Relaxed structures: Cd2Zn5S5Se2

One point defect at a time was put into Cd2Zn5S5Se2: Zn vacancy (site 1 of 5); O interstitial. The perfect cell has 42 atoms. Its lattice was held, and the atoms relaxed.

Cd2Zn5S5Se2 (R3m), relaxed in r2SCAN+D3(BJ)-ATM:
{"group": "R3m", "cell": {"a": 3.938, "c": 68.155}, "sites": [["Cd", "3a", 0, 0, 0.5706], ["Cd", "3a", 0, 0, 0.7149], ["S", "3a", 0, 0, 0.0334], ["S", "3a", 0, 0, 0.1781], ["S", "3a", 0, 0, 0.3224], ["S", "3a", 0, 0, 0.752], ["S", "3a", 0, 0, 0.889], ["Se", "3a", 0, 0, 0.4648], ["Se", "3a", 0, 0, 0.6091], ["Zn", "3a", 0, 0, 0.144], ["Zn", "3a", 0, 0, 0.2884], ["Zn", "3a", 0, 0, 0.429], ["Zn", "3a", 0, 0, 0.855], ["Zn", "3a", 0, 0, 0.9994]]}

A neutral Zn vacancy (site 1 of 5) in Cd2Zn5S5Se2 (R3m), 42-atom cell, spin-polarized, relaxed in r2SCAN:
41
Lattice="0 6.8492 0 5.9316 3.4246 0 -1.9772 -1.1415 -22.797" pbc="T T T"
Zn 0 2.286 -22.771
Zn 1.979 5.707 -22.771
S 0.097 0.056 -22.088
S 1.885 3.478 -22.088
S 3.955 6.742 -22.088
Zn 0.002 0.001 -19.829
Zn 1.97 3.427 -19.83
Zn 3.953 6.842 -19.83
Se 1.988 1.148 -18.886
Se 3.952 4.55 -18.884
Se -0.015 4.573 -18.884
Cd 1.979 1.142 -16.252
Cd -0.002 4.567 -16.252
Cd 3.954 4.564 -16.252
S 0 2.283 -15.218
S 3.954 2.283 -15.212
S 1.977 5.708 -15.218
Zn 0 2.282 -12.889
Zn 3.955 2.283 -12.885
Zn 1.977 5.708 -12.889
S 0 0 -12.169
S 1.977 3.425 -12.172
S 3.954 6.849 -12.172
Zn 0 0 -9.833
Zn 1.977 3.425 -9.838
Zn 3.954 6.849 -9.838
Se 1.979 1.143 -8.971
Se 0 4.564 -8.971
Se 3.953 4.567 -8.971
Zn 1.978 1.142 -6.501
Zn 0 4.566 -6.501
Zn 3.954 4.566 -6.501
S 0 2.278 -5.803
S 3.959 2.286 -5.802
S 1.973 5.711 -5.803
Cd 0.002 2.176 -3.233
Cd 4.049 2.338 -3.231
Cd 1.885 5.763 -3.233
S 1.978 3.426 -2.324
S 3.956 6.85 -2.324
S 0.002 0.001 -2.066

A neutral Zn vacancy (site 1 of 5) in Cd2Zn5S5Se2 (R3m), 42-atom cell, spin-polarized, relaxed in PBEsol:
41
Lattice="0 6.8035 0 5.892 3.4018 0 -1.964 -1.1339 -22.6272" pbc="T T T"
Zn 0 2.268 -22.594
Zn 1.964 5.67 -22.594
S 0.067 0.039 -21.947
S 1.897 3.44 -21.947
S 3.928 6.727 -21.947
Zn 0.007 0.004 -19.697
Zn 1.956 3.406 -19.698
Zn 3.927 6.794 -19.698
Se 1.976 1.141 -18.75
Se -0.014 4.543 -18.75
Se 3.927 4.52 -18.75
Cd 1.966 1.135 -16.139
Cd -0.002 4.537 -16.139
Cd 3.928 4.534 -16.139
S 0 2.268 -15.116
S 3.928 2.268 -15.11
S 1.964 5.67 -15.116
Zn 0 2.267 -12.799
Zn 3.929 2.268 -12.794
Zn 1.964 5.67 -12.799
S 0.001 0 -12.083
S 1.964 3.402 -12.087
S 3.928 6.803 -12.087
Zn 0.001 0 -9.759
Zn 1.964 3.402 -9.765
Zn 3.928 6.803 -9.765
Se 1.966 1.135 -8.895
Se 0 4.534 -8.895
Se 3.926 4.537 -8.895
Zn 1.966 1.135 -6.434
Zn 0 4.534 -6.434
Zn 3.927 4.537 -6.434
S 0 2.261 -5.744
S 3.934 2.271 -5.743
S 1.958 5.673 -5.744
Cd 0 2.148 -3.195
Cd 4.031 2.328 -3.195
Cd 1.86 5.73 -3.195
S 1.964 3.402 -2.309
S 3.928 6.803 -2.309
S 0 0 -2.005

A neutral Zn vacancy (site 1 of 5) in Cd2Zn5S5Se2 (R3m), 42-atom cell, spin-polarized, relaxed in r2SCAN+D3(BJ)-ATM:
41
Lattice="0 6.8209 0 5.9071 3.4104 0 -1.969 -1.1368 -22.7183" pbc="T T T"
Zn 0 2.275 -22.695
Zn 1.97 5.683 -22.695
S 0.078 0.045 -22.025
S 1.893 3.454 -22.025
S 3.938 6.733 -22.025
Zn 0 0 -19.771
Zn 1.965 3.411 -19.771
Zn 3.937 6.817 -19.771
Se 1.978 1.142 -18.827
Se 3.937 4.534 -18.826
Se -0.012 4.552 -18.826
Cd 1.97 1.137 -16.205
Cd -0.002 4.547 -16.204
Cd 3.937 4.546 -16.204
S 0 2.273 -15.165
S 3.938 2.273 -15.161
S 1.968 5.684 -15.165
Zn 0 2.273 -12.844
Zn 3.939 2.274 -12.841
Zn 1.968 5.684 -12.844
S 0 0 -12.125
S 1.969 3.411 -12.13
S 3.938 6.82 -12.13
Zn 0 0 -9.797
Zn 1.969 3.411 -9.803
Zn 3.938 6.821 -9.803
Se 1.971 1.138 -8.935
Se 0 4.545 -8.935
Se 3.936 4.548 -8.935
Zn 1.971 1.138 -6.471
Zn 0 4.546 -6.471
Zn 3.937 4.548 -6.471
S 0 2.267 -5.776
S 3.945 2.277 -5.775
S 1.963 5.688 -5.776
Cd 0.001 2.153 -3.215
Cd 4.043 2.334 -3.214
Cd 1.865 5.745 -3.215
S 1.97 3.411 -2.32
S 3.939 6.821 -2.32
S 0.001 0.001 -2.014

A neutral O interstitial in Cd2Zn5S5Se2 (R3m), 42-atom cell, relaxed in r2SCAN:
43
Lattice="0 6.8492 0 5.9316 3.4246 0 -1.9772 -1.1415 -22.797" pbc="T T T"
S 2.008 3.66 -22.214
S 0.031 0.193 -22.086
S 3.986 7.042 -22.087
Zn 2.008 3.79 -19.928
Zn -0.042 0.199 -19.753
Zn 4.058 7.049 -19.753
Se 2.008 1.457 -19.217
Se 0.055 4.776 -18.858
Se 3.962 4.776 -18.858
O 2.007 2.054 -17.561
Cd 0.099 4.204 -16.253
Cd 3.918 4.205 -16.253
Cd 2.009 7.76 -15.736
S -0.114 2.028 -15.094
S 2.009 5.396 -15.147
S 4.131 8.878 -15.095
Zn -0.016 2.154 -12.801
Zn 2.008 5.527 -12.823
Zn 4.032 9.003 -12.802
S 2.008 3.262 -12.132
S 0.059 6.718 -12.104
S 3.957 6.719 -12.104
Zn 2.008 3.339 -9.82
Zn 0.041 6.768 -9.798
Zn 3.976 6.77 -9.799
Se 0.032 4.486 -8.967
Se 3.984 4.487 -8.971
Se 2.008 7.92 -8.949
Zn 0.034 4.553 -6.538
Zn 3.984 4.557 -6.544
Zn 2.007 7.982 -6.524
S 0.028 2.276 -5.834
S 2.009 5.7 -5.836
S 3.988 9.13 -5.846
Cd 0.026 2.408 -3.322
Cd 3.987 2.438 -3.341
Cd 2.012 5.831 -3.324
S 3.984 7.006 -2.35
S 0.039 0.127 -2.32
S 2.002 3.55 -2.321
Zn 3.985 7.079 -0.05
Zn 0.044 0.189 -0.013
Zn 1.996 3.613 -0.013

A neutral O interstitial in Cd2Zn5S5Se2 (R3m), 42-atom cell, relaxed in PBEsol:
43
Lattice="0 6.8035 0 5.892 3.4018 0 -1.964 -1.1339 -22.6272" pbc="T T T"
S 1.995 3.626 -22.064
S 0.031 0.182 -21.926
S 3.959 6.985 -21.926
Zn 1.995 3.754 -19.792
Zn -0.041 0.18 -19.605
Zn 4.031 6.984 -19.604
Se 1.995 1.436 -19.082
Se 0.058 4.726 -18.712
Se 3.933 4.725 -18.712
O 1.992 2.042 -17.427
Cd 0.097 4.191 -16.128
Cd 3.894 4.192 -16.127
Cd 1.995 7.713 -15.611
S -0.111 2.025 -14.987
S 1.995 5.367 -15.035
S 4.102 8.828 -14.989
Zn -0.014 2.149 -12.704
Zn 1.994 5.501 -12.724
Zn 4.003 8.953 -12.706
S 1.994 3.248 -12.046
S 0.058 6.683 -12.018
S 3.931 6.684 -12.019
Zn 1.994 3.323 -9.747
Zn 0.041 6.73 -9.724
Zn 3.949 6.732 -9.725
Se 0.032 4.462 -8.896
Se 3.958 4.464 -8.901
Se 1.994 7.874 -8.877
Zn 0.033 4.529 -6.477
Zn 3.957 4.534 -6.484
Zn 1.993 7.935 -6.463
S 0.027 2.267 -5.787
S 1.995 5.667 -5.789
S 3.962 9.076 -5.8
Cd 0.026 2.383 -3.296
Cd 3.961 2.415 -3.316
Cd 1.999 5.783 -3.298
S 0.04 0.117 -2.309
S 1.988 3.518 -2.31
S 3.958 6.952 -2.342
Zn 3.959 7.026 -0.053
Zn 0.045 0.177 -0.013
Zn 1.982 3.579 -0.014

A neutral O interstitial in Cd2Zn5S5Se2 (R3m), 42-atom cell, relaxed in r2SCAN+D3(BJ)-ATM:
43
Lattice="0 6.8209 0 5.9071 3.4104 0 -1.969 -1.1368 -22.7183" pbc="T T T"
S 2 3.694 -22.138
S 0.033 0.245 -21.994
S 3.966 7.066 -21.995
Zn 1.999 3.861 -19.865
Zn -0.041 0.282 -19.668
Zn 4.04 7.103 -19.668
Se 2 1.543 -19.121
Se 0.058 4.833 -18.779
Se 3.941 4.833 -18.779
O 2 2.126 -17.455
Cd 0.131 4.081 -16.224
Cd 3.869 4.081 -16.224
Cd 2 7.678 -15.693
S -0.138 1.929 -15.052
S 2 5.316 -15.109
S 4.138 8.75 -15.052
Zn -0.017 2.092 -12.768
Zn 2 5.455 -12.792
Zn 4.017 8.914 -12.768
S 2 3.197 -12.105
S 0.06 6.639 -12.068
S 3.941 6.64 -12.069
Zn 2 3.291 -9.799
Zn 0.042 6.706 -9.77
Zn 3.959 6.708 -9.771
Se 0.033 4.433 -8.938
Se 3.967 4.435 -8.944
Se 2 7.856 -8.92
Zn 0.034 4.519 -6.517
Zn 3.967 4.524 -6.525
Zn 1.999 7.935 -6.504
S 0.027 2.253 -5.814
S 2.001 5.663 -5.816
S 3.972 9.079 -5.825
Cd 0.025 2.43 -3.313
Cd 3.971 2.464 -3.331
Cd 2.004 5.838 -3.315
S 0.041 0.158 -2.303
S 1.991 3.567 -2.304
S 3.967 7.011 -2.337
Zn 0.047 0.239 -0.003
Zn 1.984 3.649 -0.004
Zn 3.968 7.104 -0.044
